Crystal record: Ta2Mn3Be (R-3m)

Ta2Mn3Be was built from TaV2 (Fd-3m) by replacing 75% of the V by Nb in an ordered pattern, then replacing V by Be, then replacing Nb by Mn.

Method
We optimised the atoms and lattice with plane-wave r2SCAN in our DFT code, keeping the symmetry. We then ran PBEsol+SOC (VASP) on the result. For comparison we relaxed it with the hybrid HSE06 (our DFT code) and PBEsol (our DFT code).

Computing times, on virtual CPUs of a shared AMD EPYC server
Method | k-points | One run
r2SCAN (our DFT code) | 9×9×9 | 36 s on 1 CPU
PBEsol (our DFT code) | 9×9×9 | 30 s on 1 CPU
PBEsol+SOC (VASP) | 9×9×9 | not given
r2SCAN+rVV10 (VASP) | 9×9×9 | not given
OFR2 (VASP) | 9×9×9 | not given
HSE06 (our DFT code) | 7×7×7 | 78 s on 2 CPUs
One run is the wall time to compute the 6-atom cell from scratch, at fixed geometry with those k-points, plus any analysis of its bands, orbitals and charges, which differs between methods.

The properties listed below are for a state with no moment on Mn. The formation energy's elemental references include antiferromagnetic fcc Mn. HSE06 tends to make a metal's bands too wide and its moments too large, so a GGA is often nearer to measurement. The density of states is a broadened average over interpolated bands, and can be 20% or more from the value at the Fermi level itself.

Structure
The crystal is trigonal (R-3m). Its primitive cell in POSCAR format:
Ta2Mn3Be
1.0
0.0372 3.3618 3.3618
3.3618 0.0372 3.3618
3.3618 3.3618 0.0372
Be Mn Ta
1 3 2
Direct
0.125 0.125 0.125
0.625 0.125 0.125
0.125 0.125 0.625
0.125 0.625 0.125
0.749 0.749 0.749
0.501 0.501 0.501

Properties
Property | Method and value
Formation energy (eV/atom) | r2SCAN gives −0.057, HSE06 gives 0.696, PBEsol gives −0.277
Volume per atom (Å³) | r2SCAN gives 12.45, HSE06 gives 12.33, PBEsol gives 12.27
Bulk modulus (GPa) | HSE06 gives 259, PBEsol gives 255
Density of states at E_F (states/eV per atom) | r2SCAN gives 0.96, HSE06 gives 0.60, PBEsol gives 1.15, PBEsol+SOC gives 1.18
Shear modulus (GPa) | HSE06 gives 82, PBEsol gives 111
Debye temperature from elasticity (K) | HSE06 gives 380, PBEsol gives 437

It has no band gap in r2SCAN, and the states at the Fermi level are mainly Mn d and Ta d. It has none in HSE06 either.

Stability
At 0 K, r2SCAN finds no imaginary vibration at the zone centre.